Relaxed structures: CdAlSbTe

In CdAlSbTe, one Te atom in 7 was replaced by P, As or Bi. All runs used one cell of 28 atoms, in which the atoms and the lattice relaxed.

CdAlSbTe (R3m), relaxed in r2SCAN+D3(BJ)-ATM:
{"group": "R3m", "cell": {"a": 4.441, "c": 22.173}, "sites": [["Al", "3a", 0, 0, 0.5052], ["Cd", "3a", 0, 0, 0.9997], ["Sb", "3a", 0, 0, 0.8747], ["Te", "3a", 0, 0, 0.3858]]}

CdAlSbTe (R3m), relaxed in HSE06:
{"group": "R3m", "cell": {"a": 4.462, "c": 22.257}, "sites": [["Al", "3a", 0, 0, 0.4949], ["Cd", "3a", 0, 0, 0], ["Sb", "3a", 0, 0, 0.1254], ["Te", "3a", 0, 0, 0.6142]]}

CdAlSbTe (R3m), relaxed in HISS:
{"group": "R3m", "cell": {"a": 4.442, "c": 22.149}, "sites": [["Al", "3a", 0, 0, 0.4949], ["Cd", "3a", 0, 0, 0.9999], ["Sb", "3a", 0, 0, 0.1253], ["Te", "3a", 0, 0, 0.6144]]}

P substituting for Te in CdAlSbTe (R3m), 1 in 7, relaxed in r2SCAN:
{"group": "R3", "cell": {"a": 11.729, "c": 22.034}, "sites": [["Al", "3a", 0, 0, 0.2214], ["Al", "9b", 0.0477, 0.2394, 0.8757], ["Al", "9b", 0.1428, 0.7131, 0.2098], ["Cd", "3a", 0, 0, 0.7139], ["Cd", "9b", 0.0418, 0.2105, 0.3759], ["Cd", "9b", 0.1439, 0.714, 0.7148], ["P", "3a", 0, 0, 0.3272], ["Sb", "3a", 0, 0, 0.8397], ["Sb", "9b", 0.0466, 0.2368, 0.5033], ["Sb", "9b", 0.1452, 0.7128, 0.8411], ["Te", "9b", 0.048, 0.2421, 0.9958], ["Te", "9b", 0.1432, 0.7181, 0.3299]]}

P substituting for Te in CdAlSbTe (R3m), 1 in 7, relaxed in PBEsol:
{"group": "R3", "cell": {"a": 11.662, "c": 21.841}, "sites": [["Al", "3a", 0, 0, 0.7785], ["Al", "9b", 0.0462, 0.8094, 0.4569], ["Al", "9b", 0.1416, 0.427, 0.7911], ["Cd", "3a", 0, 0, 0.2864], ["Cd", "9b", 0.0472, 0.8104, 0.9524], ["Cd", "9b", 0.1641, 0.4555, 0.2911], ["P", "3a", 0, 0, 0.6718], ["Sb", "3a", 0, 0, 0.1604], ["Sb", "9b", 0.0458, 0.812, 0.8259], ["Sb", "9b", 0.143, 0.4298, 0.1638], ["Te", "9b", 0.0517, 0.81, 0.3359], ["Te", "9b", 0.1389, 0.4243, 0.6701]]}

P substituting for Te in CdAlSbTe (R3m), 1 in 7, relaxed in r2SCAN+D3(BJ)-ATM:
{"group": "R3", "cell": {"a": 11.675, "c": 21.944}, "sites": [["Al", "3a", 0, 0, 0.2212], ["Al", "9b", 0.0477, 0.2395, 0.8756], ["Al", "9b", 0.1429, 0.7131, 0.2098], ["Cd", "3a", 0, 0, 0.714], ["Cd", "9b", 0.0417, 0.2104, 0.3761], ["Cd", "9b", 0.1437, 0.7139, 0.7148], ["P", "3a", 0, 0, 0.3271], ["Sb", "3a", 0, 0, 0.8398], ["Sb", "9b", 0.0466, 0.2369, 0.5033], ["Sb", "9b", 0.1452, 0.7127, 0.8411], ["Te", "9b", 0.0478, 0.2422, 0.9958], ["Te", "9b", 0.1433, 0.7183, 0.33]]}

As substituting for Te in CdAlSbTe (R3m), 1 in 7, relaxed in r2SCAN:
{"group": "R3", "cell": {"a": 11.75, "c": 22.11}, "sites": [["Al", "3a", 0, 0, 0.3609], ["Al", "9b", 0.0478, 0.2391, 0.0187], ["Al", "9b", 0.1429, 0.7134, 0.3525], ["As", "3a", 0, 0, 0.4702], ["Cd", "3a", 0, 0, 0.857], ["Cd", "9b", 0.0431, 0.2167, 0.5203], ["Cd", "9b", 0.1431, 0.714, 0.8574], ["Sb", "3a", 0, 0, 0.9826], ["Sb", "9b", 0.0469, 0.2375, 0.6471], ["Sb", "9b", 0.1443, 0.7132, 0.9833], ["Te", "9b", 0.0477, 0.2409, 0.1386], ["Te", "9b", 0.1434, 0.7172, 0.4724]]}

As substituting for Te in CdAlSbTe (R3m), 1 in 7, relaxed in PBEsol:
{"group": "R3", "cell": {"a": 11.685, "c": 21.919}, "sites": [["Al", "3a", 0, 0, 0.782], ["Al", "9b", 0.0466, 0.8096, 0.4571], ["Al", "9b", 0.1421, 0.4274, 0.7909], ["As", "3a", 0, 0, 0.6717], ["Cd", "3a", 0, 0, 0.2863], ["Cd", "9b", 0.0471, 0.8096, 0.9526], ["Cd", "9b", 0.159, 0.449, 0.2895], ["Sb", "3a", 0, 0, 0.1605], ["Sb", "9b", 0.0463, 0.8111, 0.8266], ["Sb", "9b", 0.1426, 0.4291, 0.1628], ["Te", "9b", 0.0506, 0.8101, 0.3364], ["Te", "9b", 0.14, 0.4257, 0.6702]]}

As substituting for Te in CdAlSbTe (R3m), 1 in 7, relaxed in r2SCAN+D3(BJ)-ATM:
{"group": "R3", "cell": {"a": 11.695, "c": 22.021}, "sites": [["Al", "3a", 0, 0, 0.7821], ["Al", "9b", 0.0468, 0.8096, 0.4571], ["Al", "9b", 0.1421, 0.4275, 0.7909], ["As", "3a", 0, 0, 0.6727], ["Cd", "3a", 0, 0, 0.2858], ["Cd", "9b", 0.0472, 0.8097, 0.9521], ["Cd", "9b", 0.1597, 0.45, 0.2891], ["Sb", "3a", 0, 0, 0.1602], ["Sb", "9b", 0.0464, 0.811, 0.8262], ["Sb", "9b", 0.1428, 0.4291, 0.1625], ["Te", "9b", 0.0507, 0.8102, 0.3371], ["Te", "9b", 0.14, 0.4257, 0.6709]]}

Bi substituting for Te in CdAlSbTe (R3m), 1 in 7, spin-polarized, relaxed in r2SCAN:
{"group": "R3", "cell": {"a": 11.782, "c": 22.443}, "sites": [["Al", "3a", 0, 0, 0.2079], ["Al", "9b", 0.0488, 0.2386, 0.8767], ["Al", "9b", 0.1432, 0.7147, 0.2093], ["Bi", "3a", 0, 0, 0.3275], ["Cd", "3a", 0, 0, 0.7152], ["Cd", "9b", 0.0462, 0.2357, 0.3828], ["Cd", "9b", 0.1409, 0.7153, 0.7139], ["Sb", "3a", 0, 0, 0.8395], ["Sb", "9b", 0.0481, 0.2394, 0.5068], ["Sb", "9b", 0.1418, 0.7144, 0.8379], ["Te", "9b", 0.0482, 0.2376, 0.9951], ["Te", "9b", 0.1451, 0.7167, 0.328]]}

Bi substituting for Te in CdAlSbTe (R3m), 1 in 7, spin-polarized, relaxed in PBEsol:
{"group": "R3", "cell": {"a": 11.745, "c": 22.146}, "sites": [["Al", "3a", 0, 0, 0.2083], ["Al", "9b", 0.0488, 0.2386, 0.8766], ["Al", "9b", 0.1433, 0.7145, 0.209], ["Bi", "3a", 0, 0, 0.3293], ["Cd", "3a", 0, 0, 0.7146], ["Cd", "9b", 0.0468, 0.2369, 0.3815], ["Cd", "9b", 0.1402, 0.714, 0.7133], ["Sb", "3a", 0, 0, 0.8394], ["Sb", "9b", 0.0481, 0.2396, 0.5064], ["Sb", "9b", 0.1421, 0.7143, 0.838], ["Te", "9b", 0.0468, 0.2369, 0.9963], ["Te", "9b", 0.1449, 0.7158, 0.329]]}

Bi substituting for Te in CdAlSbTe (R3m), 1 in 7, spin-polarized, relaxed in r2SCAN+D3(BJ)-ATM:
{"group": "R3", "cell": {"a": 11.725, "c": 22.351}, "sites": [["Al", "3a", 0, 0, 0.3506], ["Al", "9b", 0.0489, 0.2387, 0.0195], ["Al", "9b", 0.1432, 0.7148, 0.3521], ["Bi", "3a", 0, 0, 0.4702], ["Cd", "3a", 0, 0, 0.8582], ["Cd", "9b", 0.0462, 0.2356, 0.5258], ["Cd", "9b", 0.1409, 0.7154, 0.8568], ["Sb", "3a", 0, 0, 0.9824], ["Sb", "9b", 0.0482, 0.2395, 0.6497], ["Sb", "9b", 0.1418, 0.7144, 0.9807], ["Te", "9b", 0.0482, 0.2377, 0.138], ["Te", "9b", 0.1453, 0.7169, 0.4708]]}

Bi substituting for Te in CdAlSbTe (R3m), 1 in 7, spin-polarized, relaxed in HISS:
{"group": "R3", "cell": {"a": 11.735, "c": 22.315}, "sites": [["Al", "3a", 0, 0, 0.2079], ["Al", "9b", 0.0488, 0.2386, 0.8765], ["Al", "9b", 0.143, 0.7149, 0.2093], ["Bi", "3a", 0, 0, 0.3277], ["Cd", "3a", 0, 0, 0.7147], ["Cd", "9b", 0.0468, 0.2374, 0.3828], ["Cd", "9b", 0.1416, 0.7153, 0.7136], ["Sb", "3a", 0, 0, 0.8395], ["Sb", "9b", 0.0481, 0.2392, 0.5072], ["Sb", "9b", 0.142, 0.7144, 0.838], ["Te", "9b", 0.0484, 0.2381, 0.9952], ["Te", "9b", 0.1444, 0.7162, 0.3281]]}
